Relaxed structures: CrNi3

One point defect at a time was put into CrNi3: Ni vacancy (next to 12 Ni); Cr-on-Ni antisite (next to 12 Ni). The perfect cell has 36 atoms. Its lattice was held, and the atoms relaxed.

A neutral Ni vacancy (next to 12 Ni) in CrNi3 (P4/mmm), 36-atom cell, relaxed in r2SCAN:
{"group": "P4/mmm", "cell": {"a": 7.273, "c": 7.18}, "sites": [["Cr", "1a", 0, 0, 0], ["Cr", "4j", 0.3319, 0.3319, 0], ["Cr", "4l", 0, 0.3338, 0], ["Ni", "2h", 0.5, 0.5, 0.2484], ["Ni", "4k", 0.3327, 0.3327, 0.5], ["Ni", "4m", 0, 0.3291, 0.5], ["Ni", "8r", 0.1661, 0.1661, 0.252], ["Ni", "8t", 0.1662, 0.5, 0.2513]]}

A neutral Ni vacancy (next to 12 Ni) in CrNi3 (P4/mmm), 36-atom cell, relaxed in PBEsol:
{"group": "P4/mmm", "cell": {"a": 7.274, "c": 7.124}, "sites": [["Cr", "1a", 0, 0, 0], ["Cr", "4j", 0.3318, 0.3318, 0], ["Cr", "4l", 0, 0.3336, 0], ["Ni", "2h", 0.5, 0.5, 0.2476], ["Ni", "4k", 0.3327, 0.3327, 0.5], ["Ni", "4m", 0, 0.3293, 0.5], ["Ni", "8r", 0.1661, 0.1661, 0.2512], ["Ni", "8t", 0.1662, 0.5, 0.2505]]}

A neutral Cr-on-Ni antisite (next to 12 Ni) in CrNi3 (P4/mmm), 36-atom cell, spin-polarized, relaxed in r2SCAN (doubtful):
{"group": "P4/mmm", "cell": {"a": 7.273, "c": 7.18}, "sites": [["Cr", "1a", 0, 0, 0], ["Cr", "1b", 0, 0, 0.5], ["Cr", "4j", 0.3269, 0.3269, 0], ["Cr", "4l", 0, 0.3255, 0], ["Ni", "2h", 0.5, 0.5, 0.2518], ["Ni", "4k", 0.3339, 0.3339, 0.5], ["Ni", "4m", 0, 0.3347, 0.5], ["Ni", "8r", 0.1674, 0.1674, 0.2576], ["Ni", "8t", 0.1674, 0.5, 0.2541]]}

A neutral Cr-on-Ni antisite (next to 12 Ni) in CrNi3 (P4/mmm), 36-atom cell, spin-polarized, relaxed in PBEsol:
{"group": "P4/mmm", "cell": {"a": 7.274, "c": 7.124}, "sites": [["Cr", "1a", 0, 0, 0], ["Cr", "1b", 0, 0, 0.5], ["Cr", "4j", 0.3353, 0.3353, 0], ["Cr", "4l", 0, 0.334, 0], ["Ni", "2h", 0.5, 0.5, 0.2493], ["Ni", "4k", 0.3338, 0.3338, 0.5], ["Ni", "4m", 0, 0.3302, 0.5], ["Ni", "8r", 0.1658, 0.1658, 0.2499], ["Ni", "8t", 0.1668, 0.5, 0.2499]]}
